Monoclinic InGa3TeSe2S from first principles

This crystal was modelled from In4TeSe2S (Pm; itself made from InSe by substitution) by replacing 75% of the In by Ga in an ordered pattern.

The geometry is from r2SCAN+D3(BJ) (VASP, 450 eV cutoff) under symmetry constraints. Single-point runs followed with the hybrid HSE06+D3(BJ) (VASP). Values from rev-vdW-DF2 (VASP) follow a separate relaxation.

Computing times, on virtual CPUs of a shared Intel Xeon server
Method | k-points | One run
r2SCAN+D3(BJ) (VASP) | 4×7×3 | not given
rev-vdW-DF2 (VASP) | 4×7×3 | not given
r2SCAN (GPAW) | 4×7×3 | 4.2 min on 2 CPUs
HSE06+D3(BJ) (VASP) | 3×4×2 | not given
One run is the wall time to compute the 8-atom cell from scratch, at fixed geometry with those k-points, plus any analysis of its bands, orbitals and charges, which differs between methods. Semilocal runs correct the energies, forces and stresses of HSE06+D3(BJ) (VASP) for a coarse k-mesh, and a single run's time leaves them out.

Spin-orbit coupling is left out of the properties listed below, though the crystal holds Te. The formation energy's elemental references include the S8 molecule. The HSE06+D3(BJ) k-mesh is coarse, which can put its gap about 0.05 eV off.

{"space_group": "Pm (No. 6)", "abc_angstrom": [6.641, 3.846, 8.722], "angles": [90, 105.43, 90], "sites": [["S", "1a", 0.8013, 0, 0.4304], ["Se", "1a", 0.6201, 0, 0.8885], ["Se", "1b", 0.125, 0.5, 0.8723], ["In", "1a", 0.1048, 0, 0.3093], ["Ga", "1a", 0.0027, 0, 0.0026], ["Ga", "1b", 0.6083, 0.5, 0.3183], ["Ga", "1b", 0.5026, 0.5, 0.0251], ["Te", "1b", 0.3506, 0.5, 0.4998]]}

Method | Band gap (eV) | Formation energy (eV/atom) | Volume per atom (Å³) | Bulk modulus (GPa)
r2SCAN+D3(BJ) | 1.10 | −0.595 | 26.84 | 29
HSE06+D3(BJ) | 1.50 | n/a | n/a | n/a
rev-vdW-DF2 | 0.45 | −0.483 | 27.17 | 26

In r2SCAN+D3(BJ) the gap is direct. The machine-learned potential PET-OMAD-S+D3(BJ) disagrees on the volume per atom, giving 24.89 Å³.

At 0 K, rev-vdW-DF2 finds no imaginary vibration at the zone centre. Its r2SCAN+D3(BJ) energy of mixing from In4TeSe2S and Ga4TeSe2S in the Pm structure is +30 meV/atom.